Relaxed structures: MgZn5S4Se2

One point defect at a time was put into MgZn5S4Se2: Se-on-S antisite (site 1 of 4); S vacancy (site 2 of 4); Zn vacancy (site 5 of 5). The perfect cell has 36 atoms. Its lattice was held, and the atoms relaxed.

MgZn5S4Se2 (P3m1), relaxed in r2SCAN (VASP):
{"group": "P3m1", "cell": {"a": 3.895, "c": 19.24}, "sites": [["Mg", "1a", 0, 0, 0.6634], ["S", "1a", 0, 0, 0.2024], ["S", "1a", 0, 0, 0.536], ["S", "1b", "1/3", "2/3", 0.0433], ["S", "1c", "2/3", "1/3", 0.8832], ["Se", "1b", "1/3", "2/3", 0.7178], ["Se", "1c", "2/3", "1/3", 0.3694], ["Zn", "1a", 0, 0, 0.323], ["Zn", "1b", "1/3", "2/3", 0.1646], ["Zn", "1b", "1/3", "2/3", 0.8452], ["Zn", "1c", "2/3", "1/3", 0.0049], ["Zn", "1c", "2/3", "1/3", 0.4967]]}

A neutral Se-on-S antisite (site 1 of 4) in MgZn5S4Se2 (P3m1), 36-atom cell, relaxed in r2SCAN (VASP):
{"group": "P31m", "cell": {"a": 6.747, "c": 19.24}, "sites": [["Mg", "3c", 0, 0.3317, 0.337], ["S", "2b", "1/3", "2/3", 0.9566], ["S", "3c", 0, 0.3332, 0.4638], ["S", "3c", 0, 0.3351, 0.7959], ["S", "3c", 0, 0.6643, 0.1188], ["Se", "1a", 0, 0, 0.2819], ["Se", "1a", 0, 0, 0.9573], ["Se", "2b", "1/3", "2/3", 0.284], ["Se", "3c", 0, 0.6679, 0.6293], ["Zn", "1a", 0, 0, 0.1545], ["Zn", "1a", 0, 0, 0.8312], ["Zn", "2b", "1/3", "2/3", 0.1574], ["Zn", "2b", "1/3", "2/3", 0.8348], ["Zn", "3c", 0, 0.3354, 0.6752], ["Zn", "3c", 0, 0.6545, 0.9976], ["Zn", "3c", 0, 0.6667, 0.5022]]}

A neutral Se-on-S antisite (site 1 of 4) in MgZn5S4Se2 (P3m1), 36-atom cell, relaxed in PBEsol (VASP):
{"group": "P31m", "cell": {"a": 6.712, "c": 19.173}, "sites": [["Mg", "3c", 0, 0.3315, 0.3374], ["S", "2b", "1/3", "2/3", 0.9564], ["S", "3c", 0, 0.3332, 0.4647], ["S", "3c", 0, 0.3351, 0.7963], ["S", "3c", 0, 0.6643, 0.1181], ["Se", "1a", 0, 0, 0.2805], ["Se", "1a", 0, 0, 0.9571], ["Se", "2b", "1/3", "2/3", 0.2827], ["Se", "3c", 0, 0.6676, 0.6298], ["Zn", "1a", 0, 0, 0.1533], ["Zn", "1a", 0, 0, 0.8311], ["Zn", "2b", "1/3", "2/3", 0.1563], ["Zn", "2b", "1/3", "2/3", 0.835], ["Zn", "3c", 0, 0.3348, 0.676], ["Zn", "3c", 0, 0.6546, 0.9971], ["Zn", "3c", 0, 0.6667, 0.5028]]}

A neutral S vacancy (site 2 of 4) in MgZn5S4Se2 (P3m1), 36-atom cell, relaxed in r2SCAN (VASP):
35
Lattice="0 6.747 0 -5.8431 -3.3735 0 0 0 19.24" pbc="T T T"
S -5.802 -1.15 2.291
S -3.823 2.202 2.292
S -1.909 5.592 2.291
Zn -5.791 1.113 3.024
Zn -3.863 4.451 3.024
Zn -1.87 1.075 3.094
Se -5.745 1.135 5.464
Se -3.86 4.401 5.464
Se -1.756 1.009 5.571
Mg -3.817 -0.073 6.433
Mg -1.85 3.334 6.433
Mg -5.666 3.266 6.816
S -3.893 0.038 8.88
S -1.983 3.345 8.88
Zn -4.519 2.604 9.31
Zn 0 2.648 9.771
Zn -2.298 5.416 9.771
Se -3.977 2.291 11.926
Se -2 -1.084 12.138
Se -0.066 2.267 12.138
Zn -3.967 0.103 12.978
Zn -5.82 3.355 13.011
Zn -2.077 3.376 12.978
S -3.926 0.022 15.314
S -0.026 0.01 15.331
S -1.986 3.381 15.314
Zn -3.919 -2.232 16.083
Zn -1.977 1.137 16.077
Zn -0.031 4.503 16.083
S -5.831 1.112 18.424
S -1.932 1.111 18.414
S -3.882 4.487 18.424
Zn -5.829 -1.142 19.189
Zn -3.871 2.23 19.188
Zn -1.93 5.612 19.189

A neutral S vacancy (site 2 of 4) in MgZn5S4Se2 (P3m1), 36-atom cell, relaxed in PBEsol (VASP):
35
Lattice="0 6.712 0 -5.8127 -3.356 0 0 0 19.1733" pbc="T T T"
S -5.78 -1.138 2.277
S -3.811 2.196 2.278
S -1.909 5.567 2.277
Zn -5.77 1.111 3.008
Zn -3.851 4.434 3.008
Zn -1.871 1.075 3.074
Se -5.734 1.165 5.44
Se -3.88 4.376 5.44
Se -1.745 1.003 5.533
Mg -3.812 -0.059 6.408
Mg -1.859 3.324 6.408
Mg -5.659 3.262 6.865
S -3.87 0.061 8.864
S -1.992 3.314 8.864
Zn -4.444 2.561 9.344
Zn -5.808 -0.801 9.708
Zn -2.214 5.423 9.708
Se -3.945 2.273 11.894
Se -1.972 -1.08 12.086
Se -0.055 2.241 12.086
Zn -3.935 0.084 12.929
Zn -2.044 3.358 12.929
Zn -5.785 3.335 12.98
S -3.903 0.019 15.256
S -0.024 0.009 15.285
S -1.972 3.363 15.256
Zn -3.896 -2.221 16.025
Zn -1.969 1.132 16.02
Zn -0.029 4.477 16.025
S -1.927 1.108 18.347
S -5.806 1.11 18.356
S -3.868 4.466 18.356
Zn -5.805 -1.13 19.117
Zn -3.855 2.221 19.116
Zn -1.929 5.585 19.117

A neutral Zn vacancy (site 5 of 5) in MgZn5S4Se2 (P3m1), 36-atom cell, spin-polarized, relaxed in r2SCAN (VASP):
{"group": "P31m", "cell": {"a": 6.747, "c": 19.24}, "sites": [["Mg", "3c", 0, 0.6666, 0.3351], ["S", "1a", 0, 0, 0.1176], ["S", "2b", "1/3", "2/3", 0.1169], ["S", "3c", 0, 0.3403, 0.9588], ["S", "3c", 0, 0.6665, 0.7984], ["S", "3c", 0, 0.6665, 0.4631], ["Se", "1a", 0, 0, 0.6302], ["Se", "2b", "1/3", "2/3", 0.6302], ["Se", "3c", 0, 0.3328, 0.2807], ["Zn", "1a", 0, 0, 0.5021], ["Zn", "2b", "1/3", "2/3", 0.5023], ["Zn", "2b", "1/3", "2/3", 0.9942], ["Zn", "3c", 0, 0.3305, 0.8398], ["Zn", "3c", 0, 0.3324, 0.1516], ["Zn", "3c", 0, 0.6666, 0.6784]]}

A neutral Zn vacancy (site 5 of 5) in MgZn5S4Se2 (P3m1), 36-atom cell, spin-polarized, relaxed in PBEsol (VASP) (doubtful):
{"group": "P31m", "cell": {"a": 6.712, "c": 19.173}, "sites": [["Mg", "3c", 0, 0.6669, 0.3362], ["S", "1a", 0, 0, 0.1112], ["S", "2b", "1/3", "2/3", 0.1161], ["S", "3c", 0, 0.3362, 0.9591], ["S", "3c", 0, 0.6666, 0.4646], ["S", "3c", 0, 0.6675, 0.7991], ["Se", "1a", 0, 0, 0.631], ["Se", "2b", "1/3", "2/3", 0.6311], ["Se", "3c", 0, 0.3332, 0.2789], ["Zn", "1a", 0, 0, 0.5033], ["Zn", "2b", "1/3", "2/3", 0.5034], ["Zn", "2b", "1/3", "2/3", 0.9932], ["Zn", "3c", 0, 0.3255, 0.1491], ["Zn", "3c", 0, 0.3333, 0.8405], ["Zn", "3c", 0, 0.6667, 0.6797]]}
